Relaxed structures: MgCl2

In strained MgCl2, one Cl atom in 16 was replaced by S or Te. All runs used one cell of 24 atoms, in which the atoms and the lattice normal to the strained plane relaxed.

MgCl2 (P42/mnm), under -1% of biaxial strain in the (001) plane, relaxed in PBE (VASP):
{"group": "P4_2/mnm", "cell": {"a": 5.954, "c": 3.761}, "sites": [["Cl", "4g", 0.1963, 0.1963, 0.5], ["Mg", "2a", 0, 0, 0]]}

S substituting for Cl in MgCl2 (P42/mnm), under -1% of biaxial strain in the (001) plane, 1 in 16, spin-polarized, relaxed in PBE (VASP):
{"group": "Imm2", "cell": {"a": 8.42, "b": 15.097, "c": 8.42}, "sites": [["Cl", "2a", 0, 0, 0.299], ["Cl", "2b", 0, 0.5, 0.3041], ["Cl", "2b", 0, 0.5, 0.6965], ["Cl", "4d", 0, 0.2498, 0.3033], ["Cl", "4d", 0, 0.2519, 0.6969], ["Cl", "8e", 0.1964, 0.3758, 0.0025], ["Cl", "8e", 0.1972, 0.1258, 0.9988], ["Mg", "2a", 0, 0, 0.0015], ["Mg", "2b", 0, 0.5, 0.9989], ["Mg", "4d", 0, 0.1256, 0.4989], ["Mg", "4d", 0, 0.2499, 0.9993], ["Mg", "4d", 0, 0.375, 0.5002], ["S", "2a", 0, 0, 0.6978]]}

Te substituting for Cl in MgCl2 (P42/mnm), under -1% of biaxial strain in the (001) plane, 1 in 16, spin-polarized, relaxed in PBE (VASP):
{"group": "Imm2", "cell": {"a": 8.42, "b": 15.409, "c": 8.42}, "sites": [["Cl", "2a", 0, 0, 0.3054], ["Cl", "2b", 0, 0.5, 0.3021], ["Cl", "2b", 0, 0.5, 0.6945], ["Cl", "4d", 0, 0.2528, 0.6944], ["Cl", "4d", 0, 0.256, 0.2994], ["Cl", "8e", 0.1946, 0.3746, 0.9934], ["Cl", "8e", 0.1982, 0.1281, 0.0108], ["Mg", "2a", 0, 0, 0.0265], ["Mg", "2b", 0, 0.5, 0.9963], ["Mg", "4d", 0, 0.1351, 0.487], ["Mg", "4d", 0, 0.2502, 0.9941], ["Mg", "4d", 0, 0.3764, 0.5019], ["Te", "2a", 0, 0, 0.7047]]}
